Ta2HfTiO8 (Immm)

Ta2HfTiO8 was derived from ZrTiO4 (Cmmm; itself made from TiO2 by substitution) by replacing 50% of the Ti by Hf in an ordered pattern, then replacing Zr by Ta.

PBEsol: plane-wave DFT (VASP), gave the structure
MACE-MPA-0: machine-learned potential, relaxed for itself
r2SCAN: meta-GGA DFT (VASP), at the PBEsol geometry

Computing times, on virtual CPUs of a shared server
Method | k-points | One run
PBEsol (VASP) | 7×7×7 | 3.5 min on 6 CPUs
r2SCAN (VASP) | 7×7×7 | 6.5 min on 16 CPUs
MACE-MPA-0 | n/a | under 1 s on 1 CPU
One run is the wall time to compute the 12-atom cell from scratch, at fixed geometry with those k-points, plus any analysis of its bands, orbitals and charges, which differs between methods.

A machine-learned potential finds that this structure, once disturbed, distorts and gains at least 7 meV per atom. The density of states is a broadened average over interpolated bands, and can be 20% or more from the value at the Fermi level itself. PBEsol often misses the gap of magnetic compounds like this one. The spins were started parallel, and another order may lie lower.

Orthorhombic, Immm (No. 71), with a = 6.084 Å, b = 6.694 Å, c = 6.831 Å
O 8n (0.243, 0.298, 0), 4i (0, 0, 0.197), 4j (1/2, 0, 0.201)
Hf 2c (0, 0, 1/2)
Ti 2d (0, 1/2, 0)
Ta 4e (0.254, 0, 0)

Property | Method and value
Formation energy (eV/atom) | PBEsol gives −3.041
Spin moment per atom (μB) | PBEsol gives 0.10, r2SCAN gives 0.13
Volume per atom (Å³) | PBEsol gives 11.59, MACE-MPA-0 gives 11.90
Bulk modulus (GPa) | MACE-MPA-0 gives 202
Density of states within 0.4 eV of E_F (states/eV per atom) | PBEsol gives 0.43, r2SCAN gives 0.34

It has no band gap in PBEsol, and the states at the Fermi level are mainly Ti d and Ta d.

At 0 K, MACE-MPA-0 finds no imaginary vibration at the zone centre.